Computed properties of Ti3MoSi4 (Cmc21)

The starting structure is that of TiSi (Pnma), with 1/4 of the Ti replaced by Mo in one ordered arrangement.

Our DFT code relaxed the cell in r2SCAN, with our DFT code's soft PAW datasets, plane waves to 500 eV, Gaussian smearing of 0.1 eV. That geometry also served for the hybrid HSE06 (our DFT code) and the hybrid HISS+SOC (our DFT code). A copy was also relaxed with PBEsol (our DFT code).

Computing times, on virtual CPUs of a shared AMD EPYC server
Method | k-points | One run
r2SCAN (our DFT code) | 5×5×5 | 63 s on 1 CPU
r2SCAN (GPAW) | 5×5×5 | not given
PBEsol (our DFT code) | 5×5×5 | 47 s on 1 CPU
TASK (VASP) | 5×5×5 | not given
r2SCAN+SOC (our DFT code) | 5×5×5 | 87 s on 2 CPUs
HSE06 (our DFT code) | 5×5×5 | 67 s on 6 CPUs
HISS+SOC (our DFT code) | 5×5×5 | 4.5 min on 16 CPUs
One run is the wall time to compute the 16-atom cell from scratch, at fixed geometry with those k-points, plus any analysis of its bands, orbitals and charges, which differs between methods.

HSE06 tends to make a metal's bands too wide and its moments too large, so a GGA is often nearer to measurement. HISS+SOC tends to make a metal's bands too wide and its moments too large, so a GGA is often nearer to measurement. HISS is a doubly range-separated hybrid on PBE, with exact exchange only at middle range. The density of states is a broadened average over interpolated bands, and can be 20% or more from the value at the Fermi level itself.

Property | Method and value
Formation energy (eV/atom) | r2SCAN gives −0.660, PBEsol gives −0.718
Volume per atom (Å³) | r2SCAN gives 14.48, PBEsol gives 14.27
Bulk modulus (GPa) | PBEsol gives 174
Density of states within 0.4 eV of E_F (states/eV per atom) | r2SCAN gives 0.56, HSE06 gives 0.46, PBEsol gives 0.59, HISS+SOC gives 0.43
Shear modulus (GPa) | PBEsol gives 102
Debye temperature from elasticity (K) | PBEsol gives 609
Highest phonon at Γ (cm⁻¹) | PBEsol gives 473

It has no band gap in r2SCAN, and the states at the Fermi level are mainly Ti d and Mo d. It has none in HSE06 or HISS+SOC either.

At 0 K, PBEsol finds no imaginary vibration at the zone centre.

The crystal is orthorhombic, Cmc21 (No. 36), with a = 7.326 Å, b = 9.890 Å, c = 6.395 Å. Its sites are Si 8b (0.251, 0.196, 0.044), 4a (0, 0.055, 0.957), 4a (0, 0.448, 0.454); Ti 8b (0.253, 0.441, 0.177), 4a (0, 0.188, 0.325); Mo 4a (0, 0.689, 0.323).